Relaxed structures from a DFT study of interstitial O in Si3N4 (P63/m)

They can include metastable forms, forms that only their symmetry keeps from distorting, and reference structures, such as a clean host or a free molecule. Many lattices were held, and may come from another functional.

A supercell with the defect (48 N, 1 O and 36 Si atoms, charge -2), relaxed in r2SCAN:
85
Lattice="3.8027 -6.5864 5.8111 -7.6053 0 5.8111 -3.8027 -6.5864 -5.8111" pbc="T T T"
N -2.726 -8.729 -2.166
N -6.187 -6.368 -2.165
N -2.463 -4.674 -2.169
N -0.85 -6.802 -0.871
N -1.002 -11.001 -0.733
Si -3.567 -9.252 -0.727
N -5.17 -8.571 -0.735
N -9.016 -6.793 -0.737
Si -6.196 -5.413 -0.715
N -4.818 -4.361 -0.706
N -1.363 -1.925 -0.733
Si -1.786 -5.288 -0.643
O -2.914 -6.49 0.005
Si -1.624 -7.535 0.59
Si -0.233 -10.424 0.733
N -2.73 -8.905 0.73
N -7.591 -8.79 0.695
N -0.068 -8.731 0.737
Si -5.992 -8.106 0.716
Si -8.978 -7.753 0.704
N -6.194 -6.38 0.719
Si -3.975 -3.871 0.745
N -3.818 -2.147 0.73
Si -2.203 -1.53 0.729
N -2.311 -4.303 0.801
N -8.978 -6.806 2.142
Si -2.409 -12.019 2.182
Si -5.396 -11.663 2.185
N -3.807 -11.003 2.196
N -1.026 -10.989 2.186
Si -3.567 -9.29 2.164
N -5.144 -8.568 2.156
N -1.415 -6.725 2.176
Si -6.199 -5.425 2.17
Si 1.388 -5.425 2.177
Si -9.204 -5.081 2.202
Si -1.579 -4.987 2.195
N -7.603 -4.399 2.178
N -4.819 -4.378 2.173
N 0.035 -4.354 2.227
Si -7.414 -2.679 2.18
Si 0.243 -2.639 2.195
N -1.338 -1.909 2.197
N -7.533 -8.839 3.539
N -6.218 -11.233 3.643
Si -7.793 -10.523 3.624
Si -0.205 -10.496 3.636
N -2.782 -8.758 3.625
N 0 -8.771 3.633
Si -5.974 -8.105 3.612
Si 1.592 -8.098 3.631
Si -8.863 -7.754 3.602
Si -1.378 -7.717 3.587
N -6.091 -6.382 3.591
N 1.416 -6.373 3.633
Si -4.032 -3.908 3.648
N -6.601 -2.186 3.635
N -3.804 -2.183 3.626
Si -2.203 -1.507 3.638
Si -5.202 -1.162 3.626
N -2.43 -4.572 3.661
Si -5.392 -11.652 5.107
N -3.796 -10.973 5.092
Si -3.599 -9.25 5.082
N -5.188 -8.559 5.089
N -1.43 -6.783 5.069
Si -6.336 -5.467 5.073
Si 1.393 -5.425 5.087
Si -1.589 -5.056 5.087
N -7.686 -4.412 5.097
N -4.867 -4.415 5.082
N 0.004 -4.392 5.078
Si -7.428 -2.729 5.091
N -2.8 -8.751 6.538
Si -6.086 -8.102 6.536
Si -1.401 -7.727 6.523
N 1.414 -6.377 6.54
N -2.43 -4.622 6.543
Si -4.027 -3.924 6.519
N -6.583 -2.177 6.528
N -6.243 -11.194 6.552
N -6.151 -6.371 6.555
N -5.196 -8.563 7.984
N -1.435 -6.797 7.986
N -4.804 -4.422 7.988

A supercell with the defect (120 N, 1 O and 90 Si atoms, charge -2), relaxed in r2SCAN:
211
Lattice="0 -13.1728 0 -11.408 -6.5864 0 0 0 -14.5277" pbc="T T T"
O -2.917 -6.495 -14.524
Si -1.632 -7.543 -13.939
N -10.053 -17.773 -13.804
N -6.607 -15.336 -13.802
N -3.83 -15.329 -13.788
Si -9.9 -14.691 -13.806
Si -5.209 -14.313 -13.804
N -9.949 -12.959 -13.782
N -2.408 -12.967 -13.802
N -6.245 -11.204 -13.81
Si -7.842 -10.505 -13.823
Si -0.245 -10.426 -13.805
N -2.745 -8.909 -13.797
N -10.395 -8.766 -13.8
N -7.605 -8.783 -13.802
N -0.079 -8.735 -13.788
Si -6.005 -8.104 -13.806
Si -8.994 -7.751 -13.8
N -6.209 -6.379 -13.793
Si -3.979 -3.883 -13.775
Si -2.215 -1.535 -13.797
N -2.316 -4.308 -13.722
Si -9.212 -18.229 -12.36
Si -7.421 -15.837 -12.357
N -9.007 -15.151 -12.356
Si -10.016 -12.013 -12.352
Si -2.424 -12.02 -12.354
Si -5.411 -11.649 -12.355
Si -3.582 -9.284 -12.363
N -5.169 -8.557 -12.35
N -1.421 -6.731 -12.354
Si -6.219 -5.419 -12.35
N -7.611 -17.559 -12.346
N -5.245 -13.371 -12.347
N -11.377 -10.956 -12.293
N -8.616 -10.983 -12.344
N -3.819 -10.996 -12.332
N -1.02 -11.01 -12.344
Si -11.192 -9.246 -12.342
N -9.021 -6.786 -12.349
Si -1.581 -4.999 -12.335
N -4.819 -4.4 -12.334
N -1.352 -1.915 -12.328
N -10.037 -17.785 -10.893
N -3.804 -15.354 -10.887
N -6.596 -15.342 -10.902
Si -9.825 -14.689 -10.907
Si -5.192 -14.323 -10.903
N -9.981 -12.963 -10.89
N -2.406 -12.958 -10.887
N -6.233 -11.192 -10.892
Si -7.815 -10.483 -10.902
Si -0.218 -10.488 -10.906
N -7.598 -8.766 -10.891
N -2.779 -8.761 -10.907
N -0.008 -8.772 -10.888
N -10.381 -8.746 -10.882
Si -6.003 -8.097 -10.904
Si -8.982 -7.729 -10.896
Si -1.381 -7.714 -10.947
N -6.19 -6.372 -10.893
N -2.415 -4.572 -10.859
Si -4.005 -3.901 -10.887
Si -2.207 -1.505 -10.891
Si -7.397 -15.843 -9.451
Si -3.582 -9.251 -9.457
N -1.412 -6.787 -9.457
Si -9.196 -18.233 -9.447
N -7.602 -17.56 -9.441
N -8.981 -15.144 -9.449
N -5.217 -13.373 -9.445
Si -10.02 -12.012 -9.448
Si -2.421 -12.01 -9.444
Si -5.391 -11.646 -9.448
N -11.4 -10.972 -9.42
N -8.62 -10.985 -9.444
N -3.801 -10.968 -9.438
N -1.015 -10.996 -9.441
Si -11.192 -9.255 -9.439
N -5.169 -8.546 -9.445
N -9.006 -6.784 -9.437
Si -6.218 -5.424 -9.442
Si -1.586 -5.062 -9.432
N -4.817 -4.403 -9.431
N -1.367 -1.957 -9.435
N -10.028 -17.789 -7.988
N -11.403 -15.367 -7.998
N -6.581 -15.347 -7.998
Si -9.811 -14.691 -7.999
Si -5.18 -14.326 -7.995
N -9.985 -12.965 -7.995
N -2.395 -12.964 -7.99
N -6.225 -11.199 -7.991
Si -7.81 -10.492 -7.994
Si -0.205 -10.496 -7.994
N -10.383 -8.756 -7.982
N -7.596 -8.776 -7.991
N -2.778 -8.761 -7.996
Si -6.004 -8.1 -7.993
Si -8.98 -7.738 -7.989
Si -1.376 -7.738 -8.012
N -6.187 -6.376 -7.987
N -2.42 -4.614 -7.973
Si -4.003 -3.911 -7.981
N -3.797 -2.192 -7.985
Si -2.205 -1.515 -7.986
N -8.969 -15.147 -6.551
N -1.4 -6.796 -6.555
Si -9.188 -18.242 -6.536
Si -7.386 -15.848 -6.544
N -5.21 -13.379 -6.54
Si -10.016 -12.018 -6.541
Si -2.417 -12.019 -6.537
Si -5.389 -11.653 -6.539
N -11.401 -10.979 -6.532
N -8.617 -10.99 -6.543
N -3.797 -10.977 -6.541
N -1.01 -11.006 -6.541
Si -11.191 -9.263 -6.53
Si -3.584 -9.26 -6.541
N -5.168 -8.552 -6.539
N -9.007 -6.794 -6.533
Si -6.212 -5.43 -6.531
Si -1.585 -5.072 -6.521
N -7.596 -4.393 -6.54
N -4.81 -4.41 -6.528
N -1.367 -1.966 -6.534
N -10.022 -17.801 -5.083
N -11.393 -15.381 -5.121
N -6.572 -15.355 -5.094
Si -9.803 -14.699 -5.094
Si -5.174 -14.33 -5.085
N -9.975 -12.973 -5.1
N -2.401 -12.971 -5.089
N -6.224 -11.202 -5.09
Si -7.807 -10.493 -5.088
Si -0.199 -10.508 -5.087
N -10.385 -8.767 -5.078
N -7.591 -8.778 -5.094
N -2.774 -8.765 -5.092
Si -5.999 -8.104 -5.08
Si -1.364 -7.75 -5.106
Si -8.981 -7.749 -5.079
N -6.181 -6.38 -5.081
N -2.42 -4.632 -5.065
Si -4 -3.918 -5.069
N -3.794 -2.199 -5.086
Si -2.204 -1.522 -5.078
N -8.957 -15.158 -3.657
N -8.624 -10.977 -3.65
N -1.365 -6.817 -3.667
Si -9.184 -18.257 -3.628
Si -7.382 -15.858 -3.638
N -5.209 -13.377 -3.635
Si -10.005 -12.026 -3.639
Si -2.427 -12.02 -3.634
Si -5.393 -11.647 -3.628
N -11.4 -10.995 -3.633
N -3.8 -10.966 -3.638
N -1.009 -11.029 -3.647
Si -11.194 -9.28 -3.617
Si -3.567 -9.244 -3.617
N -5.165 -8.551 -3.628
N -9.008 -6.808 -3.629
Si -6.211 -5.434 -3.621
Si -1.584 -5.099 -3.593
N -7.596 -4.402 -3.638
N -4.828 -4.397 -3.626
N -1.369 -1.973 -3.629
N -11.345 -15.443 -2.28
N -10.021 -17.834 -2.181
N -6.592 -15.349 -2.18
Si -9.79 -14.702 -2.194
Si -5.183 -14.334 -2.177
N -9.896 -12.978 -2.221
N -2.407 -12.967 -2.188
N -6.246 -11.204 -2.187
Si -7.843 -10.506 -2.169
Si -0.191 -10.54 -2.19
N -10.397 -8.779 -2.166
N -7.608 -8.784 -2.181
N -2.739 -8.745 -2.174
Si -6.013 -8.108 -2.17
Si -9 -7.756 -2.166
Si -1.264 -7.769 -2.206
N -6.18 -6.378 -2.168
N -2.46 -4.683 -2.168
Si -4.001 -3.924 -2.161
N -3.798 -2.198 -2.183
Si -2.206 -1.517 -2.171
N -0.853 -6.814 -0.873
N -3.811 -10.983 -0.754
Si -9.198 -18.245 -0.713
Si -7.415 -15.845 -0.723
N -9.001 -15.157 -0.722
N -5.233 -13.374 -0.734
Si -10.142 -12.058 -0.737
Si -2.423 -12.017 -0.727
Si -5.401 -11.647 -0.735
N -8.675 -11.002 -0.734
N -1.011 -11.014 -0.74
Si -11.233 -9.321 -0.713
Si -3.579 -9.257 -0.726
N -5.184 -8.579 -0.73
N -9.016 -6.798 -0.72
Si -6.2 -5.421 -0.711
N -7.602 -4.395 -0.724
N -4.822 -4.37 -0.7
N -0.085 -4.418 -0.711
N -1.366 -1.927 -0.728
Si -1.786 -5.297 -0.638

A supercell with the defect (48 N, 1 O and 36 Si atoms, charge -2), relaxed in HSE06:
85
Lattice="3.7991 -6.5802 5.8041 -7.5982 0 5.8041 -3.7991 -6.5802 -5.8041" pbc="T T T"
N -2.719 -8.721 -2.162
N -6.181 -6.367 -2.163
N -2.458 -4.672 -2.165
N -0.836 -6.794 -0.87
N -1.001 -10.994 -0.732
Si -3.559 -9.245 -0.725
N -5.162 -8.566 -0.734
N -9.006 -6.787 -0.736
Si -6.191 -5.413 -0.715
N -4.813 -4.362 -0.704
N -1.358 -1.925 -0.731
Si -1.777 -5.283 -0.64
O -2.891 -6.482 0.006
Si -1.611 -7.529 0.589
Si -0.234 -10.416 0.733
N -2.723 -8.895 0.729
N -7.583 -8.785 0.693
N -0.067 -8.724 0.736
Si -5.985 -8.104 0.716
Si -8.966 -7.747 0.703
N -6.187 -6.379 0.718
Si -3.97 -3.87 0.744
N -3.813 -2.148 0.729
Si -2.199 -1.536 0.729
N -2.307 -4.298 0.8
N -8.968 -6.8 2.139
Si -2.407 -12.012 2.179
Si -5.39 -11.652 2.182
N -3.802 -10.994 2.193
N -1.024 -10.983 2.184
Si -3.558 -9.284 2.161
N -5.136 -8.564 2.154
N -1.406 -6.72 2.174
Si -6.193 -5.424 2.167
Si 1.387 -5.424 2.175
Si -9.194 -5.077 2.2
Si -1.577 -4.983 2.193
N -7.594 -4.398 2.176
N -4.814 -4.378 2.17
N 0.037 -4.352 2.227
Si -7.404 -2.68 2.177
Si 0.246 -2.639 2.194
N -1.333 -1.911 2.195
N -7.524 -8.833 3.534
N -6.212 -11.225 3.639
Si -7.786 -10.515 3.619
Si -0.203 -10.489 3.632
N -2.776 -8.751 3.621
N 0.003 -8.767 3.63
Si -5.966 -8.103 3.608
Si 1.593 -8.094 3.627
Si -8.85 -7.746 3.598
Si -1.372 -7.711 3.583
N -6.082 -6.38 3.585
N 1.416 -6.371 3.629
Si -4.031 -3.907 3.644
N -6.592 -2.187 3.631
N -3.8 -2.184 3.622
Si -2.2 -1.511 3.634
Si -5.195 -1.162 3.622
N -2.428 -4.57 3.656
Si -5.386 -11.641 5.102
N -3.79 -10.965 5.086
Si -3.592 -9.244 5.076
N -5.18 -8.556 5.083
N -1.426 -6.778 5.063
Si -6.335 -5.47 5.067
Si 1.391 -5.424 5.082
Si -1.586 -5.052 5.081
N -7.68 -4.41 5.092
N -4.867 -4.414 5.076
N 0.006 -4.389 5.073
Si -7.417 -2.729 5.085
N -6.237 -11.183 6.545
N -2.794 -8.744 6.531
Si -6.078 -8.099 6.528
Si -1.397 -7.721 6.515
N -6.143 -6.369 6.548
N 1.414 -6.376 6.533
N -2.429 -4.62 6.535
Si -4.026 -3.924 6.511
N -6.573 -2.177 6.52
N -5.188 -8.559 7.975
N -1.432 -6.791 7.977
N -4.799 -4.421 7.979

A supercell with the defect (48 N, 1 O and 36 Si atoms, charge -2), relaxed in PBEsol:
85
Lattice="3.8129 -6.6042 5.8211 -7.6259 0 5.8211 -3.8129 -6.6042 -5.8211" pbc="T T T"
N -2.717 -8.747 -2.166
N -6.209 -6.4 -2.169
N -2.47 -4.68 -2.17
N -0.802 -6.798 -0.87
N -1.015 -11.036 -0.733
Si -3.56 -9.277 -0.725
N -5.174 -8.605 -0.736
N -9.037 -6.801 -0.737
Si -6.221 -5.442 -0.718
N -4.839 -4.383 -0.707
N -1.355 -1.936 -0.734
Si -1.777 -5.289 -0.643
O -2.892 -6.514 -0.01
Si -1.597 -7.555 0.591
Si -0.249 -10.451 0.735
N -2.714 -8.931 0.733
N -7.612 -8.819 0.694
N -0.073 -8.75 0.738
Si -6.005 -8.146 0.718
Si -8.992 -7.767 0.706
N -6.213 -6.413 0.719
Si -3.996 -3.884 0.745
N -3.829 -2.156 0.73
Si -2.203 -1.556 0.732
N -2.32 -4.302 0.799
N -8.997 -6.813 2.147
Si -2.423 -12.066 2.185
Si -5.416 -11.683 2.188
N -3.816 -11.035 2.2
N -1.038 -11.026 2.191
Si -3.56 -9.321 2.169
N -5.148 -8.607 2.159
N -1.407 -6.736 2.18
Si -6.22 -5.453 2.17
Si 1.384 -5.451 2.183
Si -9.231 -5.083 2.205
Si -1.588 -4.993 2.199
N -7.62 -4.415 2.182
N -4.842 -4.393 2.174
N 0.035 -4.366 2.234
Si -7.42 -2.691 2.184
Si 0.258 -2.648 2.203
N -1.331 -1.922 2.204
N -7.552 -8.862 3.544
N -6.242 -11.257 3.649
Si -7.826 -10.55 3.63
Si -0.213 -10.527 3.643
N -2.777 -8.78 3.633
N 0.002 -8.799 3.64
Si -5.981 -8.143 3.617
Si 1.603 -8.133 3.638
Si -8.875 -7.761 3.611
Si -1.371 -7.731 3.595
N -6.094 -6.414 3.589
N 1.416 -6.403 3.641
N -6.607 -2.192 3.643
N -3.815 -2.194 3.634
Si -2.206 -1.528 3.646
Si -5.207 -1.158 3.633
N -2.446 -4.579 3.667
Si -4.062 -3.922 3.658
Si -5.411 -11.672 5.117
N -3.804 -11.005 5.102
Si -3.595 -9.28 5.092
N -5.195 -8.597 5.1
N -1.428 -6.792 5.077
Si -6.386 -5.514 5.079
Si 1.388 -5.452 5.098
Si -1.597 -5.059 5.096
N -7.716 -4.423 5.108
N -4.907 -4.436 5.09
N 0.005 -4.402 5.088
Si -7.432 -2.738 5.101
Si -6.095 -8.139 6.549
Si -1.397 -7.739 6.534
Si -4.058 -3.939 6.526
N -6.588 -2.182 6.541
N -6.268 -11.212 6.564
N -2.796 -8.773 6.551
N -6.162 -6.403 6.572
N 1.414 -6.411 6.552
N -2.448 -4.63 6.553
N -5.203 -8.602 7.999
N -1.435 -6.807 8.001
N -4.829 -4.436 8.004
